Crystal record: SrFePdGe2 (I-4m2)

The starting structure is that of SrRh2Ge2 (I4/mmm), with Rh replaced by equal parts of Fe and Pd in one ordered arrangement.

Method
Structure relaxed by PBEsol in the program Quantum ESPRESSO. Relaxed separately: the machine-learned potential MACE-MPA-0.

Computing times, on virtual CPUs of a shared server
Method | k-points | One run
PBEsol (Quantum ESPRESSO) | 10×10×10 | 2.5 min on 8 CPUs
MACE-MPA-0 | n/a | under 1 s on 1 CPU
One run is the wall time to compute the 5-atom cell from scratch, at fixed geometry with those k-points, plus any analysis of its bands, orbitals and charges, which differs between methods.

The density of states is a broadened average over interpolated bands, and can be 20% or more from the value at the Fermi level itself. The spins were started parallel, and another order may lie lower.

Structure
data_SrFePdGe2
_symmetry_space_group_name_H-M 'I-4m2'
_symmetry_Int_Tables_number 119
_cell_length_a 4.24
_cell_length_b 4.24
_cell_length_c 10.326
_cell_angle_alpha 90
_cell_angle_beta 90
_cell_angle_gamma 90
loop_
_atom_site_label
_atom_site_fract_x
_atom_site_fract_y
_atom_site_fract_z
Fe1 0.5 0 0.25
Ge1 0 0 0.3678
Sr1 0 0 0
Pd1 0 0.5 0.25

Stability
At 0 K, MACE-MPA-0 finds no imaginary vibration in a supercell of 40 atoms.

Properties
Formation energy (eV/atom): PBEsol gives −0.499, MACE-MPA-0 gives −0.479
Spin moment per atom (μB): PBEsol gives 0.40
Volume per atom (Å³): PBEsol gives 18.56, MACE-MPA-0 gives 19.39
Bulk modulus (GPa): MACE-MPA-0 gives 70
Density of states at E_F (states/eV per atom): PBEsol gives 0.77

It has no band gap in PBEsol.